Relaxed structures: Sn3PbSe2Te2

Biaxial strain was applied to Sn3PbSe2Te2 in the (001) plane. Positive strain is tensile. The atoms and the rest of the lattice relaxed, so that the only stress is the imposed one.

Sn3PbSe2Te2 (I4/mmm), -3% biaxial strain in the (001) plane, relaxed in LDA (GPAW):
{"group": "I4/mmm", "cell": {"a": 5.914, "c": 12.232}, "sites": [["Pb", "2a", 0, 0, 0], ["Se", "4c", 0, 0.5, 0], ["Sn", "2b", 0, 0, 0.5], ["Sn", "4d", 0, 0.5, 0.25], ["Te", "4e", 0, 0, 0.2535]]}

Sn3PbSe2Te2 (I4/mmm), -1.5% biaxial strain in the (001) plane, relaxed in LDA (GPAW):
{"group": "I4/mmm", "cell": {"a": 6.005, "c": 12.217}, "sites": [["Pb", "2a", 0, 0, 0], ["Se", "4c", 0, 0.5, 0], ["Sn", "2b", 0, 0, 0.5], ["Sn", "4d", 0, 0.5, 0.25], ["Te", "4e", 0, 0, 0.2532]]}

Sn3PbSe2Te2 (I4/mmm), +1.5% biaxial strain in the (001) plane, relaxed in LDA (GPAW) (doubtful: the k-mesh, or the interpolation on it, may be too coarse):
{"group": "I4/mmm", "cell": {"a": 6.188, "c": 12.185}, "sites": [["Pb", "2a", 0, 0, 0], ["Se", "4c", 0, 0.5, 0], ["Sn", "2b", 0, 0, 0.5], ["Sn", "4d", 0, 0.5, 0.25], ["Te", "4e", 0, 0, 0.2529]]}

Sn3PbSe2Te2 (I4/mmm), +3% biaxial strain in the (001) plane, relaxed in LDA (GPAW) (doubtful: the k-mesh, or the interpolation on it, may be too coarse):
{"group": "I4/mmm", "cell": {"a": 6.28, "c": 12.169}, "sites": [["Pb", "2a", 0, 0, 0], ["Se", "4c", 0, 0.5, 0], ["Sn", "2b", 0, 0, 0.5], ["Sn", "4d", 0, 0.5, 0.25], ["Te", "4e", 0, 0, 0.2528]]}

Sn3PbSe2Te2 (I4/mmm), +3% biaxial strain in the (001) plane, other dimensions held, relaxed in LDA (GPAW) (doubtful: the k-mesh, or the interpolation on it, may be too coarse):
{"group": "I4/mmm", "cell": {"a": 6.28, "c": 12.202}, "sites": [["Pb", "2a", 0, 0, 0], ["Se", "4c", 0, 0.5, 0], ["Sn", "2b", 0, 0, 0.5], ["Sn", "4d", 0, 0.5, 0.25], ["Te", "4e", 0, 0, 0.2528]]}
